Relaxed structures: Ni3Pb2S2

One point defect at a time was put into Ni3Pb2S2: S vacancy; Ni interstitial. The perfect cell has 28 atoms. Its lattice was held, and the atoms relaxed.

Ni3Pb2S2 (R-3m), relaxed in r2SCAN (our DFT code):
{"group": "R-3m", "cell": {"a": 5.635, "c": 13.594}, "sites": [["Ni", "9d", 0, 0.5, 0.5], ["Pb", "3a", 0, 0, 0], ["Pb", "3b", 0, 0, 0.5], ["S", "6c", 0, 0, 0.2719]]}

Ni3Pb2S2 (R-3m), relaxed in r2SCAN+rVV10 (our DFT code):
{"group": "R-3m", "cell": {"a": 5.588, "c": 13.519}, "sites": [["Ni", "9d", 0, 0.5, 0.5], ["Pb", "3a", 0, 0, 0], ["Pb", "3b", 0, 0, 0.5], ["S", "6c", 0, 0, 0.2736]]}

A neutral S vacancy in Ni3Pb2S2 (R-3m), 28-atom cell, relaxed in r2SCAN (our DFT code):
{"group": "R3m", "cell": {"a": 11.27, "c": 13.594}, "sites": [["Ni", "9b", 0.0865, 0.173, 0.1724], ["Ni", "9b", 0.1519, 0.0759, 0.8388], ["Ni", "18c", 0.0032, 0.2522, 0.4978], ["Pb", "3a", 0, 0, 0.0049], ["Pb", "3a", 0, 0, 0.4818], ["Pb", "9b", 0.0079, 0.5039, 0.4979], ["Pb", "9b", 0.179, 0.3581, 0.3342], ["S", "3a", 0, 0, 0.2723], ["S", "9b", 0.1671, 0.3343, 0.0621], ["S", "9b", 0.1683, 0.3365, 0.6037]]}

A neutral S vacancy in Ni3Pb2S2 (R-3m), 28-atom cell, relaxed in PBEsol (our DFT code):
{"group": "R3m", "cell": {"a": 11.125, "c": 13.512}, "sites": [["Ni", "9b", 0.0863, 0.1726, 0.172], ["Ni", "9b", 0.1543, 0.0772, 0.8385], ["Ni", "18c", 0.0032, 0.252, 0.4979], ["Pb", "3a", 0, 0, 0.0047], ["Pb", "3a", 0, 0, 0.4825], ["Pb", "9b", 0.007, 0.5035, 0.4979], ["Pb", "9b", 0.1784, 0.3569, 0.334], ["S", "3a", 0, 0, 0.2736], ["S", "9b", 0.1671, 0.3343, 0.0603], ["S", "9b", 0.168, 0.336, 0.6058]]}

A neutral S vacancy in Ni3Pb2S2 (R-3m), 28-atom cell, relaxed in r2SCAN+rVV10 (our DFT code):
{"group": "R3m", "cell": {"a": 11.177, "c": 13.519}, "sites": [["Ni", "9b", 0.0864, 0.1728, 0.1724], ["Ni", "9b", 0.1531, 0.0765, 0.8378], ["Ni", "18c", 0.0033, 0.2522, 0.4978], ["Pb", "3a", 0, 0, 0.0045], ["Pb", "3a", 0, 0, 0.4837], ["Pb", "9b", 0.0073, 0.5036, 0.498], ["Pb", "9b", 0.1789, 0.3578, 0.334], ["S", "3a", 0, 0, 0.274], ["S", "9b", 0.1671, 0.3342, 0.0605], ["S", "9b", 0.1683, 0.3366, 0.6055]]}

A neutral S vacancy in Ni3Pb2S2 (R-3m), 28-atom cell, relaxed in LDA (CP2K):
{"group": "R3m", "cell": {"a": 10.93, "c": 13.312}, "sites": [["Ni", "9b", 0.0869, 0.1737, 0.1723], ["Ni", "9b", 0.1537, 0.0768, 0.8378], ["Ni", "18c", 0.0033, 0.2518, 0.498], ["Pb", "3a", 0, 0, 0.0051], ["Pb", "3a", 0, 0, 0.4831], ["Pb", "9b", 0.0068, 0.5034, 0.4973], ["Pb", "9b", 0.1788, 0.3577, 0.3339], ["S", "3a", 0, 0, 0.2753], ["S", "9b", 0.1674, 0.3347, 0.058], ["S", "9b", 0.1684, 0.3369, 0.6079]]}
